Relaxed structures: VPtAl2

In VPtAl2, every Pt atom was replaced by Cu or Pd. Each began in the structure of VPtAl2, and the atoms and the lattice relaxed within its symmetry.

VPtAl2 (P4/mmm), relaxed in vdW-DF2 (VASP):
{"group": "P4/mmm", "cell": {"a": 4.084, "c": 3.645}, "sites": [["Al", "2e", 0, 0.5, 0.5], ["Pt", "1c", 0.5, 0.5, 0], ["V", "1a", 0, 0, 0]]}

VPtAl2 (P4/mmm), relaxed in r2SCAN+SOC (our DFT code):
{"group": "P4/mmm", "cell": {"a": 3.973, "c": 3.583}, "sites": [["Al", "2e", 0, 0.5, 0.5], ["Pt", "1c", 0.5, 0.5, 0], ["V", "1a", 0, 0, 0]]}

VPtAl2 (P4/mmm), relaxed in HISS (our DFT code):
{"group": "P4/mmm", "cell": {"a": 3.976, "c": 3.526}, "sites": [["Al", "2e", 0, 0.5, 0.5], ["Pt", "1c", 0.5, 0.5, 0], ["V", "1a", 0, 0, 0]]}

VCuAl2 (P4/mmm), relaxed in LDA (Quantum ESPRESSO):
{"group": "P4/mmm", "cell": {"a": 3.821, "c": 3.532}, "sites": [["Al", "2e", 0, 0.5, 0.5], ["Cu", "1c", 0.5, 0.5, 0], ["V", "1a", 0, 0, 0]]}

VCuAl2 (P4/mmm), relaxed in r2SCAN+SOC (our DFT code):
{"group": "P4/mmm", "cell": {"a": 3.87, "c": 3.586}, "sites": [["Al", "2e", 0, 0.5, 0.5], ["Cu", "1c", 0.5, 0.5, 0], ["V", "1a", 0, 0, 0]]}

VCuAl2 (P4/mmm), relaxed in HISS (our DFT code):
{"group": "P4/mmm", "cell": {"a": 3.883, "c": 3.54}, "sites": [["Al", "2e", 0, 0.5, 0.5], ["Cu", "1c", 0.5, 0.5, 0], ["V", "1a", 0, 0, 0]]}

VPdAl2 (P4/mmm), relaxed in PBEsol (our DFT code):
{"group": "P4/mmm", "cell": {"a": 4.019, "c": 3.475}, "sites": [["Al", "2e", 0, 0.5, 0.5], ["Pd", "1c", 0.5, 0.5, 0], ["V", "1a", 0, 0, 0]]}

VPdAl2 (P4/mmm), relaxed in vdW-DF2 (VASP):
{"group": "P4/mmm", "cell": {"a": 4.124, "c": 3.567}, "sites": [["Al", "2e", 0, 0.5, 0.5], ["Pd", "1c", 0.5, 0.5, 0], ["V", "1a", 0, 0, 0]]}

VPdAl2 (P4/mmm), relaxed in LDA (Quantum ESPRESSO):
{"group": "P4/mmm", "cell": {"a": 3.982, "c": 3.444}, "sites": [["Al", "2e", 0, 0.5, 0.5], ["Pd", "1c", 0.5, 0.5, 0], ["V", "1a", 0, 0, 0]]}

VPdAl2 (P4/mmm), relaxed in r2SCAN+SOC (our DFT code):
{"group": "P4/mmm", "cell": {"a": 4.016, "c": 3.514}, "sites": [["Al", "2e", 0, 0.5, 0.5], ["Pd", "1c", 0.5, 0.5, 0], ["V", "1a", 0, 0, 0]]}

VPdAl2 (P4/mmm), relaxed in HSE06 (our DFT code):
{"group": "P4/mmm", "cell": {"a": 3.996, "c": 3.533}, "sites": [["Al", "2e", 0, 0.5, 0.5], ["Pd", "1c", 0.5, 0.5, 0], ["V", "1a", 0, 0, 0]]}

VPdAl2 (P4/mmm), relaxed in HISS (our DFT code):
{"group": "P4/mmm", "cell": {"a": 3.997, "c": 3.502}, "sites": [["Al", "2e", 0, 0.5, 0.5], ["Pd", "1c", 0.5, 0.5, 0], ["V", "1a", 0, 0, 0]]}

VCuAl2 (P4/mmm), held on the lattice of VPtAl2, relaxed in r2SCAN+SOC (our DFT code):
{"group": "P4/mmm", "cell": {"a": 3.973, "c": 3.583}, "sites": [["Al", "2e", 0, 0.5, 0.5], ["Cu", "1c", 0.5, 0.5, 0], ["V", "1a", 0, 0, 0]]}

VCuAl2 (P4/mmm), held on the lattice of VPtAl2, relaxed in HISS (our DFT code):
{"group": "P4/mmm", "cell": {"a": 3.976, "c": 3.526}, "sites": [["Al", "2e", 0, 0.5, 0.5], ["Cu", "1c", 0.5, 0.5, 0], ["V", "1a", 0, 0, 0]]}
